Computed properties of Ag3InSn3Bi (Pmm2)

Ag3InSn3Bi was modelled from Au3InSn3Bi (Pmm2; itself made from Au3In by substitution) by replacing Au by Ag.

How was it computed?
We optimised the atoms and lattice with plane-wave PBEsol in VASP, keeping the symmetry.

Computing times, on virtual CPUs of a shared Intel Xeon server
Method | k-points | One run
PBEsol (VASP) | 6×5×9 | 5.4 min on 1 CPU
rMGGAC (VASP) | 6×5×9 | 17 min on 12 CPUs
One run is the wall time to compute the 8-atom cell from scratch, at fixed geometry with those k-points, plus any analysis of its bands, orbitals and charges, which differs between methods.

An atom moved by 0.9 Å as the cell relaxed, so its bonds may not be those that it was built with. The cell's proportions changed by 40% as it relaxed. A machine-learned potential finds that this structure, once disturbed, distorts and gains at least 39 meV per atom. The density of states is a broadened average over interpolated bands, and can be 20% or more from the value at the Fermi level itself.

Where are the atoms?
The crystal is orthorhombic (Pmm2). Its primitive cell in POSCAR format:
Ag3InSn3Bi
1.0
5.0306 0 0
0 7.3486 0
0 0 5.0548
In Sn Ag Bi
1 3 3 1
Direct
0.5 0.5 0.3753
0.5 0 0.2486
0 0.7211 0.1585
0 0.2789 0.1585
0 0.5 0.6737
0.5 0.6966 0.8639
0.5 0.3034 0.8639
0 0 0.6576

What does the calculation predict?
Property | PBEsol
Formation energy (eV/atom) | 0.068
Volume per atom (Å³) | 23.36
Density of states at E_F (states/eV per atom) | 0.44

It has no band gap in PBEsol. r2SCAN in the program VASP has no result, as it relaxes the crystal to another structure. r2SCAN in the program GPAW has no result, as it relaxes the crystal to another structure.

What is known of its stability?
In PBEsol it is unstable against its elements.